Relaxed structures: MgNb2Ir3

One point defect at a time was put into MgNb2Ir3: Nb-on-Mg antisite; Ir-on-Mg antisite. The perfect cell has 24 atoms. Its lattice was held, and the atoms relaxed.

MgNb2Ir3 (P4/mmm), relaxed in PBEsol:
{"group": "P4/mmm", "cell": {"a": 2.922, "c": 10.824}, "sites": [["Ir", "1d", 0.5, 0.5, 0.5], ["Ir", "2h", 0.5, 0.5, 0.1659], ["Mg", "1a", 0, 0, 0], ["Nb", "2g", 0, 0, 0.3252]]}

MgNb2Ir3 (P4/mmm), relaxed in r2SCAN+SOC:
{"group": "P4/mmm", "cell": {"a": 2.947, "c": 10.796}, "sites": [["Ir", "1d", 0.5, 0.5, 0.5], ["Ir", "2h", 0.5, 0.5, 0.1644], ["Mg", "1a", 0, 0, 0], ["Nb", "2g", 0, 0, 0.3243]]}

A neutral Nb-on-Mg antisite in MgNb2Ir3 (P4/mmm), 24-atom cell, relaxed in r2SCAN:
{"group": "I4/mmm", "cell": {"a": 5.91, "c": 21.491}, "sites": [["Ir", "8f", 0.25, 0.25, 0.25], ["Ir", "16m", 0.25, 0.25, 0.079], ["Mg", "2b", 0, 0, 0.5], ["Mg", "4c", 0, 0.5, 0], ["Nb", "2a", 0, 0, 0], ["Nb", "4e", 0, 0, 0.1623], ["Nb", "4e", 0, 0, 0.3357], ["Nb", "8g", 0, 0.5, 0.1627]]}

A neutral Nb-on-Mg antisite in MgNb2Ir3 (P4/mmm), 24-atom cell, relaxed in PBEsol:
{"group": "I4/mmm", "cell": {"a": 5.843, "c": 21.647}, "sites": [["Ir", "8f", 0.25, 0.25, 0.25], ["Ir", "16m", 0.2499, 0.2499, 0.0798], ["Mg", "2b", 0, 0, 0.5], ["Mg", "4c", 0, 0.5, 0], ["Nb", "2a", 0, 0, 0], ["Nb", "4e", 0, 0, 0.1624], ["Nb", "4e", 0, 0, 0.3354], ["Nb", "8g", 0, 0.5, 0.1632]]}

A neutral Nb-on-Mg antisite in MgNb2Ir3 (P4/mmm), 24-atom cell, relaxed in r2SCAN+SOC:
{"group": "I4/mmm", "cell": {"a": 5.894, "c": 21.593}, "sites": [["Ir", "8f", 0.25, 0.25, 0.25], ["Ir", "16m", 0.2499, 0.2499, 0.4209], ["Mg", "2b", 0, 0, 0.5], ["Mg", "4c", 0, 0.5, 0], ["Nb", "2a", 0, 0, 0], ["Nb", "4e", 0, 0, 0.1622], ["Nb", "4e", 0, 0, 0.3357], ["Nb", "8g", 0, 0.5, 0.1628]]}

A neutral Ir-on-Mg antisite in MgNb2Ir3 (P4/mmm), 24-atom cell, relaxed in r2SCAN:
{"group": "I4/mmm", "cell": {"a": 5.91, "c": 21.491}, "sites": [["Ir", "2a", 0, 0, 0], ["Ir", "8f", 0.25, 0.25, 0.25], ["Ir", "16m", 0.2463, 0.2463, 0.0809], ["Mg", "2b", 0, 0, 0.5], ["Mg", "4c", 0, 0.5, 0], ["Nb", "4e", 0, 0, 0.1643], ["Nb", "4e", 0, 0, 0.3366], ["Nb", "8g", 0, 0.5, 0.1623]]}

A neutral Ir-on-Mg antisite in MgNb2Ir3 (P4/mmm), 24-atom cell, relaxed in PBEsol:
{"group": "I4/mmm", "cell": {"a": 5.843, "c": 21.647}, "sites": [["Ir", "2a", 0, 0, 0], ["Ir", "8f", 0.25, 0.25, 0.25], ["Ir", "16m", 0.2452, 0.2452, 0.0817], ["Mg", "2b", 0, 0, 0.5], ["Mg", "4c", 0, 0.5, 0], ["Nb", "4e", 0, 0, 0.165], ["Nb", "4e", 0, 0, 0.3364], ["Nb", "8g", 0, 0.5, 0.163]]}

A neutral Ir-on-Mg antisite in MgNb2Ir3 (P4/mmm), 24-atom cell, relaxed in r2SCAN+SOC:
{"group": "I4/mmm", "cell": {"a": 5.894, "c": 21.593}, "sites": [["Ir", "2a", 0, 0, 0], ["Ir", "8f", 0.25, 0.25, 0.25], ["Ir", "16m", 0.2464, 0.2464, 0.081], ["Mg", "2b", 0, 0, 0.5], ["Mg", "4c", 0, 0.5, 0], ["Nb", "4e", 0, 0, 0.1647], ["Nb", "4e", 0, 0, 0.3365], ["Nb", "8g", 0, 0.5, 0.1623]]}
